Crystal record: KErS2 (P63/mmc)

KErS2 was derived from CsErS2 (P63/mmc) by replacing Cs by K.

Method
PBEsol: plane-wave DFT (our DFT code), gave the structure
HSE06: hybrid DFT (our DFT code), at the PBEsol geometry
PET-OMat-S: machine-learned potential, relaxed for itself
r2SCAN: meta-GGA DFT (VASP), at the PBEsol geometry

Computing times, on virtual CPUs of a shared Intel Xeon server
Method | k-points | One run
PBEsol (our DFT code) | 10×10×2 | 43 s on 4 CPUs
r2SCAN (VASP) | 10×10×2 | not given
HSE06 (our DFT code) | 10×10×2 | 3.6 min on 12 CPUs
HISS (our DFT code) | 6×6×1 | 4.7 min on 2 CPUs
PET-OMat-S | n/a | under 1 s on 1 CPU
One run is the wall time to compute the 8-atom cell from scratch, at fixed geometry with those k-points, plus any analysis of its bands, orbitals and charges, which differs between methods.

The formation energy's elemental references include the S8 molecule. PBEsol: Without U the 4f levels lie too near the Fermi level. HSE06: An open 4f shell can settle in one of several states, which need not be the lowest. r2SCAN: Without U the 4f levels lie too near the Fermi level. The spins were started parallel, and another order may lie lower.

Properties
Band gap (eV): PBEsol gives 0.15, HSE06 gives 3.22, r2SCAN gives 1.40
Formation energy (eV/atom): PBEsol gives −1.832, PET-OMat-S gives −1.891
Spin moment per atom (μB): PBEsol gives 0.75, HSE06 gives 0.75, r2SCAN gives 0.75
Volume per atom (Å³): PBEsol gives 24.76, PET-OMat-S gives 25.70
Bulk modulus (GPa): PET-OMat-S gives 43
Harmonic-mean hole mass (m_e): r2SCAN gives 0.70

The PBEsol gap is so narrow that the bands may be crossed or inverted.

Experiment
A sample of this composition has been made, with a cell that fits R-3m (Havlák et al., 2015).

Stability
At 0 K, PET-OMat-S finds no imaginary vibration in a supercell of 32 atoms.

Structure
Hexagonal, P63/mmc (No. 194), with a = 3.986 Å, c = 14.398 Å
S 4f (2/3, 1/3, 0.0999)
K 2c (1/3, 2/3, 1/4)
Er 2a (0, 0, 0)

K has 6 S at 3.16 Å; Er has 6 S at 2.71 Å.